Relaxed structures: Hf6NiSb2

In Hf6NiSb2, one Sb atom in 6 was replaced by Ge, Cd or In. All runs used one cell of 27 atoms, in which the atoms and the lattice relaxed.

Hf6NiSb2 (P31m), relaxed in PBE:
{"group": "P31m", "cell": {"a": 7.723, "c": 3.622}, "sites": [["Hf", "3c", 0, 0.398, 0], ["Hf", "3c", 0, 0.7592, 0.5], ["Ni", "1a", 0, 0, 0.9997], ["Sb", "2b", "1/3", "2/3", 0.5001]]}

Ge substituting for Sb in Hf6NiSb2 (P31m), 1 in 6, relaxed in PBE:
{"group": "R3", "cell": {"a": 13.318, "c": 10.827}, "sites": [["Ge", "3a", 0, 0, 0.5], ["Hf", "9b", 0.0793, 0.8306, 0.4991], ["Hf", "9b", 0.0797, 0.8268, 0.8333], ["Hf", "9b", 0.0801, 0.5859, 0.8343], ["Hf", "9b", 0.1964, 0.0662, 0.3381], ["Hf", "9b", 0.1964, 0.066, 0.6619], ["Hf", "9b", 0.2004, 0.0682, 0.0001], ["Ni", "9b", 0.0001, 0.6663, 0.3333], ["Sb", "3a", 0, 0, 0.1673], ["Sb", "3a", 0, 0, 0.8326], ["Sb", "9b", 0.0007, 0.3349, 0.5]]}

Cd substituting for Sb in Hf6NiSb2 (P31m), 1 in 6, relaxed in PBE:
{"group": "R3", "cell": {"a": 13.478, "c": 10.707}, "sites": [["Cd", "3a", 0, 0, 0.4997], ["Hf", "9b", 0.0799, 0.586, 0.1667], ["Hf", "9b", 0.08, 0.8287, 0.1683], ["Hf", "9b", 0.0801, 0.8279, 0.8317], ["Hf", "9b", 0.1973, 0.0666, 0.9999], ["Hf", "9b", 0.1982, 0.4617, 0.33], ["Hf", "9b", 0.1983, 0.4611, 0.0035], ["Ni", "9b", 0.0008, 0.6684, 0], ["Sb", "3a", 0, 0, 0.1754], ["Sb", "3a", 0, 0, 0.8248], ["Sb", "9b", 0.0006, 0.3358, 0.5]]}

In substituting for Sb in Hf6NiSb2 (P31m), 1 in 6, relaxed in PBE:
{"group": "R3", "cell": {"a": 13.417, "c": 10.824}, "sites": [["Hf", "9b", 0.0799, 0.8279, 0.1674], ["Hf", "9b", 0.08, 0.8274, 0.5003], ["Hf", "9b", 0.0802, 0.8275, 0.8322], ["Hf", "9b", 0.1984, 0.0672, 0.9998], ["Hf", "9b", 0.1993, 0.4631, 0.3326], ["Hf", "9b", 0.1994, 0.463, 0.001], ["In", "3a", 0, 0, 0.5], ["Ni", "9b", 0.0002, 0.6659, 0.6666], ["Sb", "3a", 0, 0, 0.1712], ["Sb", "3a", 0, 0, 0.8288], ["Sb", "9b", 0.0001, 0.3341, 0.5]]}
